Computed properties of Al5AsSe4 (Immm)

This crystal was modelled from Sc5AsSe4 (Immm) by replacing Sc by Al.

Method
Structure relaxed by r2SCAN in a DFT program. Relaxed separately: the machine-learned potential MACE-MPA-0.

Computing times, on virtual CPUs of a shared AMD EPYC server
Method | k-points | One run
r2SCAN | 8×8×8 | 1.7 min on 1 CPU
r2SCAN (second run) | 8×8×8 | 56 s on 1 CPU
HSE06 | 8×8×8 | 70 s on 12 CPUs
MACE-MPA-0 | n/a | under 1 s on 1 CPU
One run is the wall time to compute the 10-atom cell from scratch, at fixed geometry with those k-points, plus any analysis of its bands, orbitals and charges, which differs between methods.

The density of states is a broadened average over interpolated bands, and can be 20% or more from the value at the Fermi level itself.

Structure
data_Al5AsSe4
_symmetry_space_group_name_H-M 'Immm'
_symmetry_Int_Tables_number 71
_cell_length_a 3.805
_cell_length_b 5.379
_cell_length_c 19.155
_cell_angle_alpha 90
_cell_angle_beta 90
_cell_angle_gamma 90
loop_
_atom_site_label
_atom_site_fract_x
_atom_site_fract_y
_atom_site_fract_z
Al1 0 0 0
Al2 0 0 0.2017
Al3 0 0 0.4072
As1 0 0.5 0
Se1 0.5 0 0.1033
Se2 0 0.5 0.2002

Properties
Method | Formation energy (eV/atom) | Volume per atom (Å³) | Bulk modulus (GPa) | Density of states at E_F (states/eV per atom)
r2SCAN | −0.455 | 19.61 | n/a | 0.31
MACE-MPA-0 | −0.429 | 19.87 | 59 | n/a

It has no band gap in r2SCAN, and the states at the Fermi level are mainly Al s and Al p. It has none in HSE06 either.

Stability
At 0 K, MACE-MPA-0 finds no imaginary vibration in a supercell of 80 atoms.